Monoclinic Sc2Zr3Co2 from first principles

The starting structure is a calculated one from the Alexandria database (agm003311423).

We optimised the atoms and lattice with plane-wave r2SCAN in our DFT code, keeping the symmetry. For comparison we relaxed it with the hybrid HSE06 (our DFT code), PBEsol (our DFT code) and the machine-learned potential PET-OMat-S.

Computing times, on virtual CPUs of a shared AMD EPYC server
Method | k-points | One run
r2SCAN (our DFT code) | 12×12×5 | 2.8 min on 1 CPU
r2SCAN (VASP) | 12×12×5 | not given
PBEsol (our DFT code) | 12×12×5 | 1.7 min on 1 CPU
r2SCAN (our DFT code, second run) | 12×12×5 | 2.3 min on 1 CPU
HSE06 (our DFT code) | 10×10×4 | 91 s on 8 CPUs
PET-OMat-S | n/a | under 1 s on 1 CPU
One run is the wall time to compute the 7-atom cell from scratch, at fixed geometry with those k-points, plus any analysis of its bands, orbitals and charges, which differs between methods.

The properties listed below are for a state with no moment on Co. HSE06 tends to make a metal's bands too wide and its moments too large, so a GGA is often nearer to measurement. The density of states is a broadened average over interpolated bands, and can be 20% or more from the value at the Fermi level itself. The k-mesh alone can make changes of about 3% in the density of states, so its trend here is hardly resolved.

Property | r2SCAN | HSE06 | PBEsol | PET-OMat-S
Formation energy (eV/atom) | −0.155 | −0.050 | −0.236 | −0.228
Volume per atom (Å³) | 19.57 | 19.57 | 18.87 | 19.65
Bulk modulus (GPa) | n/a | n/a | 100 | 86
Density of states at E_F (states/eV per atom) | 1.08 | 0.84 | 1.12 | n/a
Shear modulus (GPa) | n/a | n/a | 37 | 30
Debye temperature from elasticity (K) | n/a | n/a | 312 | 282
Highest phonon at Γ (cm⁻¹) | n/a | n/a | 218 | 207

It has no band gap in r2SCAN. It has none in HSE06 either.

At 0 K, PBEsol finds no imaginary vibration at the zone centre.

The crystal is monoclinic (C2/m). Its primitive cell in extended XYZ format, in Å:
7
Lattice="5.5514 -1.6595 -0.0179 5.5514 1.6595 -0.0179 -3.2956 0 7.4444" pbc="T T T"
Sc 3.144 0 1.408
Sc 4.664 0 6.001
Co 1.195 0 5.676
Co 6.612 0 1.733
Zr 0 0 0
Zr -0.135 0 3.233
Zr 7.942 0 4.176